Relaxed structures: SiC

Biaxial strain was applied to SiC in the (0001) plane. Positive strain is tensile. The atoms and the rest of the lattice relaxed, so that the only stress is the imposed one.

SiC (P63mc), -2% biaxial strain in the (0001) plane, relaxed in PBEsol (VASP):
{"group": "P6_3mc", "cell": {"a": 3.016, "c": 5.072}, "sites": [["C", "2b", "1/3", "2/3", 0.6261], ["Si", "2b", "1/3", "2/3", 0.9989]]}
